Relaxed structures from a DFT study of Na on Sn's site in SnO2 (P42/mnm)

They can include metastable forms and reference structures, such as a clean host or a free molecule. Learned potentials proposed many of the starting structures, and made any amorphous part.

A periodic cell (NaO48Sn23, charge -1, net moment 2 μB), relaxed in DD-RSH-CAM:
72
Lattice="9.5187 0 0 0 9.5187 0 0 0 9.6027" pbc="T T T"
O 6.211 1.476 0.015
O 8.043 3.308 0.015
O 3.859 0.916 1.609
Sn 2.392 2.377 1.574
Sn 7.046 2.473 1.596
O 0.925 3.852 1.605
O 5.638 3.882 1.627
O 3.815 5.704 1.606
O 8.603 5.661 1.609
Sn 7.143 7.128 1.574
Sn 2.361 7.159 1.622
O 5.668 8.595 1.605
O 0.983 8.537 1.75
O 8.528 0.991 1.761
O 1.447 1.475 3.195
O 6.19 1.482 3.184
O 3.289 3.306 3.2
O 8.038 3.33 3.184
Sn 0.013 4.76 3.202
Sn 4.716 4.804 3.209
O 1.494 6.178 3.247
O 6.214 6.231 3.2
O 3.342 8.025 3.247
O 8.045 8.072 3.195
Sn 0.099 9.421 3.232
Sn 4.76 9.507 3.202
O 8.593 0.927 4.725
O 3.824 0.906 4.793
Sn 2.375 2.374 4.8
Sn 7.136 2.384 4.773
O 0.907 3.823 4.807
O 5.675 3.845 4.767
O 3.845 5.674 4.833
O 8.614 5.696 4.793
Sn 2.385 7.135 4.827
Sn 7.146 7.145 4.8
O 5.697 8.613 4.807
O 0.928 8.592 4.875
Sn 4.761 0.012 6.398
Sn 9.422 0.098 6.368
O 1.476 1.446 6.405
O 6.178 1.493 6.353
O 3.307 3.288 6.4
O 8.027 3.341 6.353
Sn 4.805 4.715 6.39
Sn 9.508 4.759 6.398
O 1.482 6.189 6.416
O 6.232 6.213 6.4
O 3.331 8.037 6.416
O 8.074 8.044 6.404
O 8.537 0.982 7.85
O 0.992 8.528 7.838
O 3.853 0.924 7.995
Sn 2.378 2.391 8.025
Sn 7.16 2.36 7.978
O 5.706 3.814 7.993
O 0.917 3.858 7.99
O 3.883 5.637 7.972
O 8.595 5.667 7.995
Sn 2.474 7.045 8.004
Sn 7.129 7.142 8.025
O 5.662 8.603 7.99
Na 0.001 0 9.601
Sn 4.76 0 9.601
O 1.549 1.549 9.601
O 3.352 3.351 9.601
Sn 0.001 4.759 9.601
Sn 4.76 4.759 9.601
O 1.477 6.211 9.585
O 6.169 6.168 9.601
O 3.309 8.042 9.585
O 7.971 7.97 9.601

A periodic cell (NaO48Sn23, charge -2, net moment 1 μB), relaxed in DD-RSH-CAM:
72
Lattice="9.5187 0 0 0 9.5187 0 0 0 9.6027" pbc="T T T"
Sn 4.766 0.007 0
Na 9.47 0.05 0.029
O 3.356 3.343 0.004
Sn 4.797 4.723 0.019
Sn 9.513 4.753 0
O 6.176 6.164 0.004
O 3.852 0.908 1.608
Sn 2.374 2.364 1.579
Sn 7.157 2.362 1.615
O 5.69 3.83 1.63
O 0.93 3.858 1.605
O 3.827 5.692 1.604
O 8.611 5.667 1.608
Sn 7.156 7.146 1.579
Sn 2.36 7.16 1.623
O 5.662 8.59 1.605
O 8.525 0.994 1.772
O 0.991 8.53 1.752
Sn 0.004 9.516 3.131
O 1.483 1.48 3.212
O 6.145 1.503 3.225
O 3.3 3.306 3.197
O 8.017 3.374 3.225
Sn 0.004 4.756 3.205
Sn 4.74 4.779 3.198
O 1.498 6.164 3.244
O 6.214 6.22 3.197
O 3.356 8.021 3.244
O 8.041 8.036 3.212
Sn 4.764 9.515 3.205
O 8.571 0.948 4.741
O 3.82 0.896 4.805
Sn 2.383 2.373 4.798
Sn 7.125 2.395 4.782
O 0.916 3.826 4.813
O 5.666 3.854 4.788
O 3.837 5.682 4.822
O 8.624 5.699 4.805
Sn 7.147 7.136 4.798
Sn 2.359 7.161 4.812
O 0.898 8.622 4.815
O 5.694 8.604 4.813
Sn 9.429 0.09 6.339
Sn 4.764 0.009 6.399
O 1.482 1.448 6.403
O 6.168 1.498 6.364
O 3.305 3.292 6.402
O 8.022 3.351 6.364
Sn 4.785 4.734 6.391
Sn 9.51 4.755 6.399
O 1.478 6.2 6.412
O 6.227 6.215 6.402
O 3.32 8.041 6.412
O 8.072 8.037 6.403
O 8.538 0.98 7.82
O 0.986 8.534 7.846
O 3.851 0.916 7.991
Sn 2.385 2.389 8.024
Sn 7.16 2.36 7.986
O 5.701 3.819 7.982
O 0.93 3.863 7.989
O 3.884 5.635 7.99
O 8.603 5.668 7.991
Sn 2.473 7.046 8.006
Sn 7.13 7.134 8.024
O 5.657 8.591 7.989
O 1.566 1.54 9.586
O 6.198 1.479 9.597
O 8.041 3.321 9.597
O 1.478 6.205 9.582
O 3.315 8.041 9.582
O 7.98 7.953 9.586

A periodic cell (NaO48Sn23, charge -3), relaxed in DD-RSH-CAM:
72
Lattice="9.5187 0 0 0 9.5187 0 0 0 9.6027" pbc="T T T"
Sn 4.761 4.76 -0.001
O 3.856 0.919 1.609
Sn 2.378 2.377 1.583
Sn 7.159 2.36 1.614
O 5.688 3.833 1.614
O 0.92 3.856 1.61
O 3.833 5.686 1.614
O 8.6 5.662 1.609
Sn 7.143 7.142 1.584
Sn 2.361 7.159 1.615
O 5.665 8.6 1.609
O 8.529 0.989 1.784
O 0.992 8.53 1.784
Sn 0.001 0 3.167
Sn 4.761 0 3.204
O 1.486 1.486 3.211
O 6.157 1.499 3.231
O 3.305 3.304 3.199
O 8.022 3.362 3.231
Sn 0.001 4.76 3.204
Sn 4.76 4.759 3.197
O 1.498 6.157 3.231
O 6.215 6.215 3.2
O 3.364 8.02 3.231
O 8.036 8.034 3.211
O 3.825 0.906 4.8
O 8.599 0.92 4.8
Sn 2.382 2.381 4.8
Sn 7.15 2.369 4.8
O 0.907 3.825 4.8
O 5.674 3.846 4.8
O 3.846 5.672 4.8
O 8.613 5.694 4.8
Sn 2.37 7.149 4.799
Sn 7.139 7.138 4.799
O 0.921 8.599 4.8
O 5.696 8.613 4.8
Sn 0.001 0 6.433
Sn 4.76 0 6.395
O 1.485 1.486 6.389
O 6.157 1.499 6.369
O 3.305 3.304 6.401
O 8.022 3.361 6.369
Sn 0.001 4.759 6.395
Sn 4.76 4.76 6.402
O 1.499 6.157 6.369
O 6.215 6.215 6.4
O 3.363 8.02 6.369
O 8.035 8.033 6.388
O 8.529 0.989 7.815
O 0.991 8.53 7.815
O 3.857 0.919 7.99
Sn 2.377 2.377 8.017
Sn 7.159 2.361 7.986
O 5.687 3.833 7.986
O 0.921 3.857 7.99
O 3.833 5.686 7.986
O 8.6 5.662 7.99
Sn 7.143 7.142 8.016
Sn 2.361 7.158 7.986
O 5.664 8.6 7.991
Na 0 0 9.601
Sn 4.76 0 9.602
O 6.196 1.476 9.601
O 1.563 1.563 9.601
O 3.35 3.348 9.601
O 8.044 3.323 9.601
Sn 0.001 4.759 9.601
O 1.477 6.196 9.601
O 6.171 6.172 9.601
O 3.325 8.042 9.601
O 7.958 7.955 9.601

A periodic cell (NaO48Sn23, charge -2, net moment 1 μB), relaxed in DD-RSH-CAM:
72
Lattice="9.5187 0 0 0 9.5187 0 0 0 9.6027" pbc="T T T"
O 1.568 1.541 0.011
O 6.198 1.48 0.002
O 8.041 3.322 0.002
O 1.48 6.203 0.018
O 3.318 8.04 0.018
O 7.979 7.951 0.011
O 3.853 0.917 1.609
Sn 2.384 2.385 1.577
Sn 7.161 2.359 1.614
O 5.702 3.819 1.617
O 0.929 3.861 1.611
O 3.886 5.633 1.61
O 8.603 5.666 1.609
Sn 2.475 7.045 1.591
Sn 7.135 7.136 1.578
O 5.659 8.591 1.611
O 8.537 0.982 1.779
O 0.988 8.533 1.757
Sn 4.762 0.008 3.2
O 1.48 1.448 3.201
O 6.17 1.496 3.236
O 3.305 3.292 3.198
O 8.024 3.349 3.236
Sn 4.788 4.732 3.209
Sn 9.512 4.758 3.2
O 1.481 6.199 3.184
O 6.227 6.215 3.198
O 3.322 8.039 3.184
O 8.073 8.039 3.201
Sn 9.429 0.091 3.258
O 3.822 0.898 4.795
Sn 2.384 2.374 4.802
Sn 7.123 2.397 4.817
O 0.915 3.827 4.787
O 5.666 3.854 4.814
O 3.836 5.683 4.773
O 8.622 5.697 4.795
Sn 7.146 7.136 4.802
Sn 2.355 7.165 4.784
O 0.895 8.625 4.786
O 5.693 8.605 4.787
O 8.57 0.95 4.858
O 1.481 1.482 6.389
O 6.145 1.503 6.373
O 3.3 3.307 6.401
O 8.018 3.374 6.373
Sn 0.006 4.757 6.395
Sn 4.738 4.782 6.401
O 1.498 6.168 6.356
O 6.213 6.22 6.401
O 3.353 8.021 6.356
O 8.039 8.038 6.388
Sn 4.763 9.513 6.395
Sn 0.005 9.515 6.469
O 8.523 0.996 7.821
O 0.991 8.53 7.846
O 3.852 0.909 7.99
Sn 2.374 2.366 8.022
Sn 7.157 2.363 7.983
O 5.689 3.832 7.967
O 0.928 3.859 7.996
O 3.829 5.69 7.999
O 8.611 5.667 7.991
Sn 7.154 7.146 8.021
Sn 2.36 7.16 7.979
O 5.662 8.593 7.996
Sn 4.765 0.007 9.601
Na 9.467 0.052 9.565
O 3.356 3.343 9.598
Sn 4.8 4.721 9.582
Sn 9.513 4.755 9.601
O 6.177 6.165 9.598

A periodic cell (NaO48Sn23, charge -1, net moment 2 μB), relaxed in HSE06:
72
Lattice="9.5187 0 0 0 9.5187 0 0 0 9.6027" pbc="T T T"
O 6.21 1.471 0.015
O 8.049 3.309 0.015
O 3.854 0.919 1.61
Sn 2.384 2.373 1.574
Sn 7.056 2.464 1.594
O 0.928 3.85 1.603
O 5.642 3.878 1.631
O 3.813 5.706 1.602
O 8.6 5.665 1.61
Sn 7.147 7.135 1.574
Sn 2.361 7.159 1.617
O 5.67 8.592 1.603
O 0.981 8.54 1.731
O 8.53 0.989 1.756
O 1.44 1.475 3.197
O 6.189 1.477 3.183
O 3.291 3.307 3.197
O 8.043 3.331 3.183
Sn 0.016 4.758 3.2
Sn 4.711 4.809 3.21
O 1.494 6.176 3.245
O 6.213 6.229 3.197
O 3.344 8.026 3.245
O 8.045 8.079 3.197
Sn 0.096 9.424 3.219
Sn 4.761 9.504 3.2
O 8.595 0.924 4.727
O 3.82 0.906 4.79
Sn 2.377 2.376 4.8
Sn 7.14 2.38 4.772
O 0.908 3.82 4.81
O 5.68 3.84 4.76
O 3.841 5.678 4.84
O 8.613 5.699 4.79
Sn 2.381 7.139 4.828
Sn 7.144 7.143 4.8
O 5.7 8.612 4.81
O 0.925 8.595 4.872
Sn 4.759 0.015 6.399
Sn 9.425 0.095 6.38
O 1.476 1.44 6.403
O 6.177 1.493 6.354
O 3.308 3.29 6.403
O 8.027 3.343 6.354
Sn 4.81 4.71 6.389
Sn 9.505 4.761 6.399
O 1.478 6.188 6.417
O 6.229 6.212 6.403
O 3.332 8.042 6.417
O 8.08 8.044 6.403
O 0.99 8.53 7.844
O 8.54 0.979 7.869
O 3.851 0.927 7.997
Sn 2.374 2.384 8.025
Sn 7.16 2.36 7.982
O 5.707 3.813 7.998
O 0.92 3.854 7.989
O 3.879 5.641 7.969
O 8.592 5.668 7.997
Sn 2.465 7.055 8.005
Sn 7.136 7.146 8.025
O 5.666 8.6 7.989
Na 0.001 0 9.601
Sn 4.76 0 9.601
O 1.535 1.535 9.601
O 3.349 3.348 9.601
Sn 0.001 4.759 9.601
Sn 4.76 4.759 9.601
O 1.472 6.21 9.585
O 6.172 6.171 9.601
O 3.31 8.048 9.585
O 7.985 7.984 9.601

A periodic cell (NaO48Sn23, charge -1, net moment 2 μB), relaxed in DD-RSH-CAM:
72
Lattice="9.5187 0 0 0 9.5187 0 0 0 9.6027" pbc="T T T"
Na 0 -0.001 0.002
O 1.549 1.547 0.002
O 3.35 3.35 0.002
Sn 0 4.759 0.002
Sn 4.76 4.759 0.002
O 1.476 6.209 0.018
O 6.168 6.167 0.002
O 3.308 8.042 0.018
O 7.97 7.969 0.002
Sn 4.76 9.518 0.002
O 3.852 0.923 1.608
Sn 2.377 2.39 1.577
Sn 7.159 2.359 1.625
O 5.704 3.813 1.61
O 0.916 3.857 1.613
O 3.882 5.636 1.63
O 8.595 5.666 1.608
Sn 2.473 7.044 1.599
Sn 7.128 7.141 1.577
O 5.661 8.601 1.613
O 8.537 0.982 1.752
O 0.991 8.527 1.765
Sn 4.76 0.011 3.205
Sn 9.421 0.097 3.235
O 1.475 1.445 3.198
O 6.178 1.492 3.25
O 3.306 3.287 3.203
O 8.025 3.341 3.25
Sn 4.804 4.714 3.212
Sn 9.507 4.758 3.205
O 1.482 6.188 3.187
O 6.231 6.212 3.203
O 3.33 8.036 3.187
O 8.072 8.043 3.198
O 0.927 8.591 4.728
O 3.823 0.905 4.809
Sn 2.374 2.373 4.803
Sn 7.135 2.383 4.83
O 0.905 3.822 4.796
O 5.674 3.843 4.836
O 3.845 5.673 4.77
O 8.613 5.695 4.809
Sn 2.384 7.134 4.776
Sn 7.145 7.144 4.803
O 5.696 8.612 4.796
O 8.592 0.926 4.878
O 1.446 1.474 6.408
O 6.189 1.48 6.419
O 3.288 3.305 6.403
O 8.037 3.329 6.419
Sn 0.012 4.759 6.401
Sn 4.715 4.803 6.393
O 1.493 6.176 6.356
O 6.213 6.23 6.403
O 3.341 8.025 6.356
O 8.044 8.072 6.408
Sn 0.098 9.42 6.371
Sn 4.759 9.506 6.401
O 8.528 0.991 7.841
O 0.982 8.536 7.854
O 3.858 0.915 7.993
Sn 2.391 2.376 8.029
Sn 7.045 2.472 8.007
O 0.924 3.85 7.998
O 5.636 3.881 7.976
O 3.814 5.704 7.996
O 8.603 5.66 7.993
Sn 7.142 7.127 8.029
Sn 2.36 7.158 7.981
O 5.667 8.594 7.998
O 6.211 1.475 9.588
O 8.042 3.307 9.588
